Crystal record: Li3AgH4 (R-3m)

Li3AgH4 was built from Li3AgF4 (R-3m; itself made from LiF by substitution) by replacing F by H.

Method
We optimised the atoms and lattice with plane-wave PBEsol in VASP, keeping the symmetry. For comparison we relaxed it with the machine-learned potential SevenNet-l3i5+D3(BJ).

Computing times, on virtual CPUs of a shared server
Method | k-points | One run
PBEsol (VASP) | 11×11×11 | 3 min on 6 CPUs
SevenNet-l3i5+D3(BJ) | n/a | 1.4 s on 1 CPU
One run is the wall time to compute the 8-atom cell from scratch, at fixed geometry with those k-points, plus any analysis of its bands, orbitals and charges, which differs between methods.

A machine-learned potential finds that this structure, once disturbed, distorts and gains at least 40 meV per atom.

Properties
Band gap (eV): PBEsol gives 1.07
Formation energy (eV/atom): PBEsol gives −0.258, SevenNet-l3i5+D3(BJ) gives −0.237
Volume per atom (Å³): PBEsol gives 8.59, SevenNet-l3i5+D3(BJ) gives 8.55
Harmonic-mean electron mass (m_e): PBEsol gives 0.137
Harmonic-mean hole mass (m_e): PBEsol gives 0.18

In PBEsol the gap is direct; the valence edge is mainly Ag d and H s; the conduction edge is mainly Ag p and Li p.

Stability
At 0 K, SevenNet-l3i5+D3(BJ) finds it unstable against strain.

Structure
The crystal is trigonal (R-3m). Its primitive cell in POSCAR format:
Li3AgH4
1.0
1.4503 0.8373 9.436
-1.4503 0.8373 9.436
0 -1.6746 9.436
Li H Ag
3 4 1
Direct
0.7528 0.7528 0.7528
0.2472 0.2472 0.2472
0.5 0.5 0.5
0.3788 0.3788 0.3788
0.6212 0.6212 0.6212
0.8736 0.8736 0.8736
0.1264 0.1264 0.1264
0 0 0

Li has 6 H at 2.03 Å; Ag has 6 H at 2.11 Å.